Relaxed structures: YF3

In YF3, one Y atom in 8 was replaced by Sn or Hf. All runs used one cell of 32 atoms, in which the atoms and the lattice relaxed.

Sn substituting for Y in YF3 (Pm-3m), 1 in 8, spin-polarized, relaxed in PBE (VASP):
{"group": "Pm-3m", "cell": {"a": 8.744}, "sites": [["F", "6e", 0, 0, 0.2488], ["F", "6f", 0.25, 0.5, 0.5], ["F", "12h", 0, 0.2498, 0.5], ["Sn", "1a", 0, 0, 0], ["Y", "1b", 0.5, 0.5, 0.5], ["Y", "3c", 0, 0.5, 0.5], ["Y", "3d", 0, 0, 0.5]]}

Hf substituting for Y in YF3 (Pm-3m), 1 in 8, spin-polarized, relaxed in PBE (VASP):
{"group": "Pm-3m", "cell": {"a": 8.707}, "sites": [["F", "6e", 0, 0, 0.2402], ["F", "6f", 0.2498, 0.5, 0.5], ["F", "12h", 0, 0.2494, 0.5], ["Hf", "1a", 0, 0, 0], ["Y", "1b", 0.5, 0.5, 0.5], ["Y", "3c", 0, 0.5, 0.5], ["Y", "3d", 0, 0, 0.5]]}
